Relaxed structures: Zr2InN

In Zr2InN, a fraction x of the In atoms was replaced by Al. Every composition used one cell of 24 atoms with 6 of these sites, and the atoms and the lattice relaxed.

Zr12AlIn5N6 (P-62m), relaxed in PBEsol (VASP):
{"group": "P-62m", "cell": {"a": 5.633, "c": 14.757}, "sites": [["Al", "1b", 0, 0, 0.5], ["In", "2d", "1/3", "2/3", 0.5], ["In", "3f", 0, 0.3337, 0], ["N", "6i", 0, 0.6663, 0.2515], ["Zr", "2e", 0, 0, 0.1668], ["Zr", "4h", "1/3", "2/3", 0.1673], ["Zr", "6i", 0, 0.3311, 0.3361]]}

Zr6Al2InN3 (Cmcm), relaxed in PBEsol (VASP):
{"group": "Cmcm", "cell": {"a": 9.695, "b": 5.597, "c": 14.521}, "sites": [["Al", "8g", 0.1664, 0.333, 0.25], ["In", "4c", 0, 0.1658, 0.75], ["N", "4b", 0, 0.5, 0], ["N", "8e", 0.1661, 0, 0], ["Zr", "8f", 0, 0.1692, 0.0863], ["Zr", "16h", 0.168, 0.3347, 0.5869]]}

Zr12Al5InN6 (P-62m), relaxed in PBEsol (VASP):
{"group": "P-62m", "cell": {"a": 5.587, "c": 14.431}, "sites": [["Al", "2d", "1/3", "2/3", 0.5], ["Al", "3f", 0, 0.3325, 0], ["In", "1b", 0, 0, 0.5], ["N", "6i", 0, 0.6672, 0.2482], ["Zr", "2e", 0, 0, 0.1609], ["Zr", "4h", "1/3", "2/3", 0.1603], ["Zr", "6i", 0, 0.3359, 0.3355]]}

Zr2AlN (P63/mmc), relaxed in r2SCAN (VASP):
{"group": "P6_3/mmc", "cell": {"a": 3.241, "c": 14.417}, "sites": [["Al", "2d", "1/3", "2/3", 0.75], ["N", "2a", 0, 0, 0], ["Zr", "4f", "1/3", "2/3", 0.0889]]}

Zr2AlN (P63/mmc), relaxed in PBEsol (VASP):
{"group": "P6_3/mmc", "cell": {"a": 3.219, "c": 14.349}, "sites": [["Al", "2c", "1/3", "2/3", 0.25], ["N", "2a", 0, 0, 0], ["Zr", "4f", "1/3", "2/3", 0.5883]]}
